Relaxed structures: BaCaTi2O6

In BaCaTi2O6, one O atom in 18 (3-fold site) was replaced by N or F. All runs used one cell of 30 atoms, in which the atoms and the lattice relaxed.

BaCaTi2O6 (Amm2), relaxed in PBEsol (Quantum ESPRESSO):
{"group": "Amm2", "cell": {"a": 7.774, "b": 5.555, "c": 5.609}, "sites": [["Ba", "2b", 0.5, 0, 0.0016], ["Ca", "2a", 0, 0, 0.9577], ["O", "2a", 0, 0, 0.5316], ["O", "2b", 0.5, 0, 0.5128], ["O", "8f", 0.2372, 0.2491, 0.7692], ["Ti", "4c", 0.2425, 0, 0.4886]]}

N substituting for O (3-fold site) in BaCaTi2O6 (Amm2), 1 in 18, spin-polarized, relaxed in PBEsol (Quantum ESPRESSO):
{"group": "Amm2", "cell": {"a": 7.823, "b": 16.712, "c": 5.581}, "sites": [["Ba", "2a", 0, 0, 0.9987], ["Ba", "4d", 0, 0.1667, 0.498], ["Ca", "2b", 0.5, 0, 0.0285], ["Ca", "4e", 0.5, 0.1733, 0.5413], ["N", "2b", 0.5, 0, 0.4701], ["O", "2a", 0, 0, 0.4855], ["O", "4d", 0, 0.166, 0.9885], ["O", "4e", 0.5, 0.1704, 0.9711], ["O", "8f", 0.2606, 0.25, 0.2324], ["O", "8f", 0.2634, 0.0834, 0.2313], ["O", "8f", 0.2638, 0.0846, 0.7326], ["Ti", "4c", 0.257, 0, 0.5106], ["Ti", "8f", 0.2568, 0.1663, 0.0099]]}

F substituting for O (3-fold site) in BaCaTi2O6 (Amm2), 1 in 18, relaxed in PBEsol (Quantum ESPRESSO):
{"group": "Amm2", "cell": {"a": 7.836, "b": 16.612, "c": 5.539}, "sites": [["Ba", "2a", 0, 0, 0.9937], ["Ba", "4d", 0, 0.1694, 0.4941], ["Ca", "2b", 0.5, 0, 0.0047], ["Ca", "4e", 0.5, 0.1749, 0.522], ["F", "2b", 0.5, 0, 0.4819], ["O", "2a", 0, 0, 0.4948], ["O", "4d", 0, 0.164, 0.9926], ["O", "4e", 0.5, 0.1703, 0.9851], ["O", "8f", 0.2599, 0.2499, 0.741], ["O", "8f", 0.2666, 0.0817, 0.242], ["O", "8f", 0.2694, 0.0823, 0.7385], ["Ti", "4c", 0.2453, 0, 0.4947], ["Ti", "8f", 0.2579, 0.166, 0.9971]]}
